Relaxed structures: AgTeO3

In AgTeO3, every Te atom was replaced by S or Se. Each began in the structure of AgTeO3, and the atoms and the lattice relaxed within its symmetry.

AgTeO3 (P21/m), relaxed in HSEsol:
{"group": "P2_1/m", "cell": {"a": 5.426, "b": 7.353, "c": 6.863, "beta": 100.89}, "sites": [["Ag", "2a", 0, 0, 0], ["Ag", "2e", 0.4367, 0.75, 0.1839], ["O", "2e", 0.0944, 0.25, 0.5617], ["O", "2e", 0.3417, 0.25, 0.0562], ["O", "4f", 0.2279, 0.5093, 0.3247], ["O", "4f", 0.2609, 0.5645, 0.7202], ["Te", "2c", 0, 0, 0.5], ["Te", "2e", 0.4833, 0.25, 0.3191]]}

AgSO3 (P21/m), unstable to distortion according to a learned potential, relaxed in r2SCAN (doubtful: two programs disagree under PBEsol):
{"group": "P2_1/m", "cell": {"a": 5.762, "b": 6.595, "c": 6.614, "beta": 95.17}, "sites": [["Ag", "2a", 0, 0, 0], ["Ag", "2e", 0.493, 0.25, 0.7131], ["O", "2e", 0.1135, 0.25, 0.4877], ["O", "2e", 0.4283, 0.25, 0.0689], ["O", "4f", 0.1675, 0.5533, 0.35], ["O", "4f", 0.2488, 0.5639, 0.7568], ["S", "2c", 0, 0, 0.5], ["S", "2e", 0.419, 0.75, 0.7381]]}

AgSO3 (P21/m), unstable to distortion according to a learned potential, relaxed in PBEsol (doubtful: two programs disagree under PBEsol):
{"group": "P2_1/m", "cell": {"a": 5.843, "b": 6.579, "c": 6.481, "beta": 92.58}, "sites": [["Ag", "2a", 0, 0, 0], ["Ag", "2e", 0.4875, 0.25, 0.6781], ["O", "2e", 0.1115, 0.25, 0.481], ["O", "2e", 0.4492, 0.25, 0.0594], ["O", "4f", 0.1672, 0.5545, 0.3391], ["O", "4f", 0.2455, 0.5611, 0.7556], ["S", "2c", 0, 0, 0.5], ["S", "2e", 0.4149, 0.75, 0.742]]}

AgSO3 (P21/m), unstable to distortion according to a learned potential, relaxed in HSE06 (doubtful: this method may have relaxed the cell to another structure than the given one):
{"group": "P2_1/m", "cell": {"a": 6.036, "b": 6.563, "c": 6.465, "beta": 100.29}, "sites": [["Ag", "2a", 0, 0, 0], ["Ag", "2e", 0.4956, 0.75, 0.2972], ["O", "2e", 0.1065, 0.25, 0.4971], ["O", "2e", 0.4517, 0.25, 0.0779], ["O", "4f", 0.1453, 0.549, 0.3401], ["O", "4f", 0.24, 0.563, 0.7264], ["S", "2c", 0, 0, 0.5], ["S", "2e", 0.4035, 0.75, 0.7144]]}

AgSO3 (P21/m), unstable to distortion according to a learned potential, relaxed in HSEsol (doubtful: this method may have relaxed the cell to another structure than the given one):
{"group": "P2_1/m", "cell": {"a": 5.71, "b": 6.496, "c": 6.439, "beta": 102.46}, "sites": [["Ag", "2a", 0, 0, 0], ["Ag", "2e", 0.4731, 0.75, 0.2539], ["O", "2e", 0.112, 0.25, 0.5031], ["O", "2e", 0.4176, 0.25, 0.0806], ["O", "4f", 0.1505, 0.547, 0.3391], ["O", "4f", 0.2523, 0.5627, 0.7217], ["S", "2c", 0, 0, 0.5], ["S", "2e", 0.4264, 0.75, 0.7057]]}

AgSeO3 (P21/m), relaxed in r2SCAN:
{"group": "P2_1/m", "cell": {"a": 5.318, "b": 7.046, "c": 6.798, "beta": 102.09}, "sites": [["Ag", "2a", 0, 0, 0], ["Ag", "2e", 0.4427, 0.75, 0.1946], ["O", "2e", 0.1216, 0.25, 0.5513], ["O", "2e", 0.3558, 0.25, 0.069], ["O", "4f", 0.2114, 0.5253, 0.3403], ["O", "4f", 0.2615, 0.5645, 0.7274], ["Se", "2c", 0, 0, 0.5], ["Se", "2e", 0.4844, 0.75, 0.6928]]}

AgSeO3 (P21/m), relaxed in HSEsol:
{"group": "P2_1/m", "cell": {"a": 5.244, "b": 6.941, "c": 6.737, "beta": 101.77}, "sites": [["Ag", "2a", 0, 0, 0], ["Ag", "2e", 0.4452, 0.75, 0.1937], ["O", "2e", 0.1136, 0.25, 0.5536], ["O", "2e", 0.3604, 0.25, 0.0735], ["O", "4f", 0.2117, 0.5206, 0.3394], ["O", "4f", 0.2596, 0.565, 0.7204], ["Se", "2c", 0, 0, 0.5], ["Se", "2e", 0.4857, 0.75, 0.6874]]}

AgSeO3 (P21/m), held on the lattice of AgTeO3, relaxed in r2SCAN:
{"group": "P2_1/m", "cell": {"a": 5.484, "b": 7.414, "c": 6.94, "beta": 101.41}, "sites": [["Ag", "2a", 0, 0, 0], ["Ag", "2e", 0.4634, 0.75, 0.2303], ["O", "2e", 0.1254, 0.25, 0.5367], ["O", "2e", 0.3815, 0.25, 0.0629], ["O", "4f", 0.1985, 0.5307, 0.339], ["O", "4f", 0.2561, 0.5674, 0.727], ["Se", "2c", 0, 0, 0.5], ["Se", "2e", 0.4659, 0.75, 0.7056]]}

AgSeO3 (P21/m), held on the lattice of AgTeO3, relaxed in HSE06:
{"group": "P2_1/m", "cell": {"a": 5.519, "b": 7.413, "c": 6.984, "beta": 100.73}, "sites": [["Ag", "2a", 0, 0, 0], ["Ag", "2e", 0.4794, 0.75, 0.2389], ["O", "2e", 0.1174, 0.25, 0.5386], ["O", "2e", 0.3983, 0.25, 0.072], ["O", "4f", 0.194, 0.5274, 0.3401], ["O", "4f", 0.2498, 0.5688, 0.7177], ["Se", "2c", 0, 0, 0.5], ["Se", "2e", 0.4566, 0.75, 0.7002]]}

AgSeO3 (P21/m), held on the lattice of AgTeO3, relaxed in HSEsol:
{"group": "P2_1/m", "cell": {"a": 5.427, "b": 7.354, "c": 6.864, "beta": 100.89}, "sites": [["Ag", "2a", 0, 0, 0], ["Ag", "2e", 0.47, 0.75, 0.2323], ["O", "2e", 0.1158, 0.25, 0.5432], ["O", "2e", 0.3906, 0.25, 0.0697], ["O", "4f", 0.1971, 0.5243, 0.3365], ["O", "4f", 0.2534, 0.5683, 0.7172], ["Se", "2c", 0, 0, 0.5], ["Se", "2e", 0.4649, 0.75, 0.6979]]}
